Relaxed structures: MgVCo4Ga2

In MgVCo4Ga2, every V atom was replaced by Nb, Ta or W. Each began in the structure of MgVCo4Ga2, and the atoms and the lattice relaxed within its symmetry.

MgVCo4Ga2 (P4/mmm), spin-polarized, relaxed in r2SCAN (VASP):
{"group": "P4/mmm", "cell": {"a": 4.07, "c": 5.728}, "sites": [["Co", "4i", 0, 0.5, 0.2634], ["Ga", "1b", 0, 0, 0.5], ["Ga", "1c", 0.5, 0.5, 0], ["Mg", "1a", 0, 0, 0], ["V", "1d", 0.5, 0.5, 0.5]]}

MgVCo4Ga2 (P4/mmm), spin-polarized, relaxed in PBEsol (GPAW):
{"group": "P4/mmm", "cell": {"a": 4.046, "c": 5.773}, "sites": [["Co", "4i", 0, 0.5, 0.2638], ["Ga", "1b", 0, 0, 0.5], ["Ga", "1c", 0.5, 0.5, 0], ["Mg", "1a", 0, 0, 0], ["V", "1d", 0.5, 0.5, 0.5]]}

MgNbCo4Ga2 (P4/mmm), spin-polarized, relaxed in PBEsol (GPAW):
{"group": "P4/mmm", "cell": {"a": 4.152, "c": 5.765}, "sites": [["Co", "4i", 0, 0.5, 0.2539], ["Ga", "1b", 0, 0, 0.5], ["Ga", "1c", 0.5, 0.5, 0], ["Mg", "1a", 0, 0, 0], ["Nb", "1d", 0.5, 0.5, 0.5]]}

MgTaCo4Ga2 (P4/mmm), spin-polarized, relaxed in PBEsol (GPAW):
{"group": "P4/mmm", "cell": {"a": 4.155, "c": 5.768}, "sites": [["Co", "4i", 0, 0.5, 0.2537], ["Ga", "1b", 0, 0, 0.5], ["Ga", "1c", 0.5, 0.5, 0], ["Mg", "1a", 0, 0, 0], ["Ta", "1d", 0.5, 0.5, 0.5]]}

MgWCo4Ga2 (P4/mmm), spin-polarized, relaxed in PBEsol (GPAW):
{"group": "P4/mmm", "cell": {"a": 4.145, "c": 5.744}, "sites": [["Co", "4i", 0, 0.5, 0.2622], ["Ga", "1b", 0, 0, 0.5], ["Ga", "1c", 0.5, 0.5, 0], ["Mg", "1a", 0, 0, 0], ["W", "1d", 0.5, 0.5, 0.5]]}
